Relaxed structures: Cs2PbHgBr6

In Cs2PbHgBr6, every Hg atom was replaced by Mg, Zn or Cd. Each began in the structure of Cs2PbHgBr6, and the atoms and the lattice relaxed within its symmetry.

Cs2PbHgBr6 (P4/mmm), unstable to distortion according to a learned potential, relaxed in r2SCAN (VASP):
{"group": "P4/mmm", "cell": {"a": 5.831, "c": 11.36}, "sites": [["Br", "2e", 0, 0.5, 0.5], ["Br", "2f", 0, 0.5, 0], ["Br", "2h", 0.5, 0.5, 0.2624], ["Cs", "2g", 0, 0, 0.2681], ["Hg", "1d", 0.5, 0.5, 0.5], ["Pb", "1c", 0.5, 0.5, 0]]}

Cs2PbHgBr6 (P4/mmm), unstable to distortion according to a learned potential, relaxed in PBEsol (VASP):
{"group": "P4/mmm", "cell": {"a": 5.755, "c": 11.264}, "sites": [["Br", "2e", 0, 0.5, 0.5], ["Br", "2f", 0, 0.5, 0], ["Br", "2h", 0.5, 0.5, 0.2612], ["Cs", "2g", 0, 0, 0.2698], ["Hg", "1d", 0.5, 0.5, 0.5], ["Pb", "1c", 0.5, 0.5, 0]]}

Cs2PbMgBr6 (P4/mmm), unstable to distortion according to a learned potential, relaxed in PBEsol (VASP):
{"group": "P4/mmm", "cell": {"a": 5.691, "c": 11.066}, "sites": [["Br", "2e", 0, 0.5, 0.5], ["Br", "2f", 0, 0.5, 0], ["Br", "2h", 0.5, 0.5, 0.2693], ["Cs", "2g", 0, 0, 0.2683], ["Mg", "1d", 0.5, 0.5, 0.5], ["Pb", "1c", 0.5, 0.5, 0]]}

Cs2PbZnBr6 (P4/mmm), unstable to distortion according to a learned potential, relaxed in PBEsol (VASP):
{"group": "P4/mmm", "cell": {"a": 5.698, "c": 10.805}, "sites": [["Br", "2e", 0, 0.5, 0.5], ["Br", "2f", 0, 0.5, 0], ["Br", "2h", 0.5, 0.5, 0.2757], ["Cs", "2g", 0, 0, 0.2751], ["Pb", "1c", 0.5, 0.5, 0], ["Zn", "1d", 0.5, 0.5, 0.5]]}
